Trigonal Ag2HgTiO4 from first principles

The starting structure is that of AgInO2 (P6_3/mmc), with In replaced by equal parts of Hg and Ti in one ordered arrangement.

Method
The geometry is from PBEsol (VASP, 520 eV cutoff) under symmetry constraints. Values from the machine-learned potential MACE-MPA-0 follow a separate relaxation.

Computing times, on virtual CPUs of a shared server
Method | k-points | One run
PBEsol (VASP) | 14×14×3 | 2.6 min on 4 CPUs
r2SCAN (VASP) | 14×14×3 | 12 min on 2 CPUs
MACE-MPA-0 | n/a | under 1 s on 1 CPU
One run is the wall time to compute the 8-atom cell from scratch, at fixed geometry with those k-points, plus any analysis of its bands, orbitals and charges, which differs between methods.

A machine-learned potential finds that this structure, once disturbed, distorts and gains at least 72 meV per atom. The density of states is a broadened average over interpolated bands, and can be 20% or more from the value at the Fermi level itself.

Properties
Formation energy (eV/atom): PBEsol gives −0.990, MACE-MPA-0 gives −1.072
Volume per atom (Å³): PBEsol gives 13.72, MACE-MPA-0 gives 14.45
Density of states at E_F (states/eV per atom): PBEsol gives 0.94

It has no band gap in PBEsol, and the states at the Fermi level are mainly Ti d and O p.

Stability
At 0 K, MACE-MPA-0 finds almost no stiffness against one strain.

Structure
data_Ag2HgTiO4
_symmetry_space_group_name_H-M 'P-3m1'
_symmetry_Int_Tables_number 164
_cell_length_a 3.137
_cell_length_b 3.137
_cell_length_c 12.881
_cell_angle_alpha 90
_cell_angle_beta 90
_cell_angle_gamma 120
loop_
_atom_site_label
_atom_site_fract_x
_atom_site_fract_y
_atom_site_fract_z
O1 0.3333 0.6667 0.4274
O2 0.3333 0.6667 0.1082
Ti1 0 0 0.5
Ag1 0.3333 0.6667 0.2625
Hg1 0 0 0